Relaxed structures: Al2InN3

Biaxial strain was applied to Al2InN3 in the (001) plane. Positive strain is tensile. Indices refer to the conventional cell of the ordered crystal (Cmc21). The atoms and the rest of the lattice relaxed, so that the only stress is the imposed one.

Al2InN3 (Cmc21), -1.5% biaxial strain in the (001) plane, relaxed in PBE:
{"group": "Cmc2_1", "cell": {"a": 9.686, "b": 5.571, "c": 5.295}, "sites": [["Al", "8b", 0.1718, 0.1635, 0.9984], ["In", "4a", 0, 0.3215, 0.5], ["N", "4a", 0, 0.299, 0.0867], ["N", "8b", 0.185, 0.1483, 0.6382]]}

Al2InN3 (Cmc21), +1.5% biaxial strain in the (001) plane, relaxed in PBE:
{"group": "Cmc2_1", "cell": {"a": 9.981, "b": 5.74, "c": 5.202}, "sites": [["Al", "8b", 0.1716, 0.163, 0.0008], ["In", "4a", 0, 0.3224, 0.5085], ["N", "4a", 0, 0.2978, 0.0837], ["N", "8b", 0.1853, 0.1486, 0.6331]]}

Al2InN3 (Cmc21), +3% biaxial strain in the (001) plane, relaxed in PBE:
{"group": "Cmc2_1", "cell": {"a": 10.129, "b": 5.825, "c": 5.152}, "sites": [["Al", "8b", 0.1717, 0.1627, 0.002], ["In", "4a", 0, 0.3225, 0.5126], ["N", "4a", 0, 0.2972, 0.082], ["N", "8b", 0.1854, 0.1488, 0.6307]]}

Al2InN3 (Cmc21), +3% biaxial strain in the (001) plane, other dimensions held, relaxed in PBE:
{"group": "Cmc2_1", "cell": {"a": 10.129, "b": 5.825, "c": 5.25}, "sites": [["Al", "8b", 0.1716, 0.1627, 0.0008], ["In", "4a", 0, 0.3227, 0.5088], ["N", "4a", 0, 0.2973, 0.084], ["N", "8b", 0.1852, 0.1489, 0.6328]]}
